Relaxed structures: SrTiO3

In SrTiO3, one Ti atom in 8 was replaced by Ru or Pd. All runs used one cell of 40 atoms, in which the atoms and the lattice relaxed.

Ru substituting for Ti in SrTiO3 (I4/mcm), 1 in 8, spin-polarized, relaxed in r2SCAN:
{"group": "I4/m", "cell": {"a": 7.803, "c": 15.683}, "sites": [["O", "4e", 0, 0, 0.1264], ["O", "4e", 0, 0, 0.3751], ["O", "8g", 0, 0.5, 0.1252], ["O", "8h", 0.0185, 0.7499, 0.5], ["O", "8h", 0.0193, 0.749, 0], ["O", "16i", 0.0166, 0.2501, 0.2507], ["Ru", "2a", 0, 0, 0], ["Sr", "16i", 0.2488, 0.7507, 0.3743], ["Ti", "2b", 0, 0, 0.5], ["Ti", "4c", 0, 0.5, 0], ["Ti", "4d", 0, 0.5, 0.25], ["Ti", "4e", 0, 0, 0.2496]]}

Ru substituting for Ti in SrTiO3 (I4/mcm), 1 in 8, spin-polarized, relaxed in PBEsol:
{"group": "I4/m", "cell": {"a": 7.762, "c": 15.624}, "sites": [["O", "4e", 0, 0, 0.1256], ["O", "4e", 0, 0, 0.3749], ["O", "8g", 0, 0.5, 0.1252], ["O", "8h", 0.023, 0.7502, 0.5], ["O", "8h", 0.0237, 0.7489, 0], ["O", "16i", 0.0238, 0.25, 0.2505], ["Ru", "2a", 0, 0, 0], ["Sr", "16i", 0.2484, 0.751, 0.3745], ["Ti", "2b", 0, 0, 0.5], ["Ti", "4c", 0, 0.5, 0], ["Ti", "4d", 0, 0.5, 0.25], ["Ti", "4e", 0, 0, 0.2495]]}

Ru substituting for Ti in SrTiO3 (I4/mcm), 1 in 8, spin-polarized, relaxed in r2SCAN+D3(BJ)-ATM:
{"group": "I4/m", "cell": {"a": 7.785, "c": 15.653}, "sites": [["O", "4e", 0, 0, 0.1264], ["O", "4e", 0, 0, 0.3751], ["O", "8g", 0, 0.5, 0.1251], ["O", "8h", 0.0193, 0.7499, 0.5], ["O", "8h", 0.02, 0.749, 0], ["O", "16i", 0.0172, 0.2501, 0.2507], ["Ru", "2a", 0, 0, 0], ["Sr", "16i", 0.2488, 0.7507, 0.3743], ["Ti", "2b", 0, 0, 0.5], ["Ti", "4c", 0, 0.5, 0], ["Ti", "4d", 0, 0.5, 0.25], ["Ti", "4e", 0, 0, 0.2497]]}

Pd substituting for Ti in SrTiO3 (I4/mcm), 1 in 8, relaxed in r2SCAN:
{"group": "I4/m", "cell": {"a": 7.8, "c": 15.68}, "sites": [["O", "4e", 0, 0, 0.1264], ["O", "4e", 0, 0, 0.3747], ["O", "8g", 0, 0.5, 0.125], ["O", "8h", 0.0226, 0.7504, 0.5], ["O", "8h", 0.0265, 0.7471, 0], ["O", "16i", 0.0176, 0.2501, 0.2509], ["Pd", "2a", 0, 0, 0], ["Sr", "16i", 0.2489, 0.2498, 0.1254], ["Ti", "2b", 0, 0, 0.5], ["Ti", "4c", 0, 0.5, 0], ["Ti", "4d", 0, 0.5, 0.25], ["Ti", "4e", 0, 0, 0.251]]}

Pd substituting for Ti in SrTiO3 (I4/mcm), 1 in 8, relaxed in PBEsol:
{"group": "I4/m", "cell": {"a": 7.758, "c": 15.632}, "sites": [["O", "4e", 0, 0, 0.1263], ["O", "4e", 0, 0, 0.3747], ["O", "8g", 0, 0.5, 0.1251], ["O", "8h", 0.0273, 0.7503, 0.5], ["O", "8h", 0.0323, 0.7473, 0], ["O", "16i", 0.0238, 0.2501, 0.2509], ["Pd", "2a", 0, 0, 0], ["Sr", "16i", 0.2493, 0.2505, 0.1255], ["Ti", "2b", 0, 0, 0.5], ["Ti", "4c", 0, 0.5, 0], ["Ti", "4d", 0, 0.5, 0.25], ["Ti", "4e", 0, 0, 0.2505]]}

Pd substituting for Ti in SrTiO3 (I4/mcm), 1 in 8, relaxed in r2SCAN+D3(BJ)-ATM:
{"group": "I4/m", "cell": {"a": 7.782, "c": 15.648}, "sites": [["O", "4e", 0, 0, 0.1264], ["O", "4e", 0, 0, 0.3747], ["O", "8g", 0, 0.5, 0.125], ["O", "8h", 0.023, 0.7503, 0.5], ["O", "8h", 0.0269, 0.7472, 0], ["O", "16i", 0.0181, 0.2501, 0.2508], ["Pd", "2a", 0, 0, 0], ["Sr", "16i", 0.249, 0.2499, 0.1254], ["Ti", "2b", 0, 0, 0.5], ["Ti", "4c", 0, 0.5, 0], ["Ti", "4d", 0, 0.5, 0.25], ["Ti", "4e", 0, 0, 0.251]]}
